Tetragonal SrMgPd6 from first principles

SrMgPd6 was modelled from CaMgPd6 (P4/mmm) by replacing Ca by Sr.

Method
Structure relaxed by r2SCAN in our DFT code. Also run on that structure: the hybrid HSE06 (our DFT code). Relaxed separately: PBEsol (our DFT code).

Computing times, on virtual CPUs of a shared AMD EPYC server
Method | k-points | One run
r2SCAN (our DFT code) | 9×9×5 | 44 s on 1 CPU
PBEsol (our DFT code) | 9×9×5 | 32 s on 1 CPU
SCAN (GPAW) | 9×9×5 | not given
HSE06 (our DFT code) | 7×7×4 | 57 s on 4 CPUs
One run is the wall time to compute the 8-atom cell from scratch, at fixed geometry with those k-points, plus any analysis of its bands, orbitals and charges, which differs between methods.

The resistivity is only the part that phonons cause in a perfect, ordered crystal, by the Boltzmann equation with harmonic phonons and no thermal expansion. In tests, half of 74 compounds measured 1.1 to 2 times r2SCAN's value, or 1.2 to 2.1 times PBEsol's, in part from their defects. A quarter measured more, carbides often several times as much, and a few about a third less than was computed. The mean over directions is the inverse of the mean conductivity, and is near a polycrystal's value. HSE06 tends to make a metal's bands too wide and its moments too large, so a GGA is often nearer to measurement. The density of states is a broadened average over interpolated bands, and can be 20% or more from the value at the Fermi level itself.

Structure
The crystal is tetragonal (P4/mmm). Its primitive cell in extended XYZ format, in Å:
8
Lattice="4.0955 0 0 0 4.0955 0 0 0 8.0619" pbc="T T T"
Mg 0 0 4.031
Sr 0 0 0
Pd 2.048 2.048 0
Pd 2.048 2.048 4.031
Pd 0 2.048 2.203
Pd 0 2.048 5.859
Pd 2.048 0 2.203
Pd 2.048 0 5.859

Stability
At 0 K, r2SCAN finds no imaginary vibration in a supercell of 144 atoms.

Properties
Property | r2SCAN | HSE06 | PBEsol
Formation energy (eV/atom) | −0.410 | n/a | −0.369
Volume per atom (Å³) | 16.90 | n/a | 16.42
Resistivity from phonons at 300 K (mean over directions), in μΩ cm | 17.2 | n/a | 18.5
Bulk modulus (GPa) | n/a | n/a | 121
Density of states at E_F (states/eV per atom) | 0.83 | 0.55 | 0.93
Shear modulus (GPa) | n/a | n/a | 35

It has no band gap in r2SCAN, and the states at the Fermi level are mainly Pd d. It has none in HSE06 either.